Relaxed structures: ScTaCo2

One point defect at a time was put into ScTaCo2: Sc-on-Co antisite; H interstitial. The perfect cell has 32 atoms. Its lattice was held, and the atoms relaxed.

ScTaCo2 (P4/mmm), spin-polarized, relaxed in PBE:
{"group": "P4/mmm", "cell": {"a": 3.082, "c": 6.355}, "sites": [["Co", "2h", 0.5, 0.5, 0.2724], ["Sc", "1a", 0, 0, 0], ["Ta", "1b", 0, 0, 0.5]]}

A neutral H interstitial in ScTaCo2 (P4/mmm), 32-atom cell, spin-polarized, relaxed in PBE:
{"group": "Fmm2", "cell": {"a": 12.326, "b": 12.71, "c": 12.326}, "sites": [["Co", "8c", 0, 0.1354, 0.2514], ["Co", "8c", 0, 0.1363, 0.5018], ["Co", "8c", 0, 0.1365, 0.001], ["Co", "8c", 0, 0.1423, 0.7514], ["Co", "16e", 0.2496, 0.1364, 0.7514], ["Co", "16e", 0.25, 0.1355, 0.0014], ["H", "4a", 0, 0, 0.7514], ["Sc", "8d", 0.1247, 0, 0.1266], ["Sc", "8d", 0.1248, 0, 0.3761], ["Sc", "8d", 0.1255, 0, 0.8769], ["Sc", "8d", 0.1255, 0, 0.6259], ["Ta", "16e", 0.1251, 0.2492, 0.1263], ["Ta", "16e", 0.1251, 0.2492, 0.3766]]}
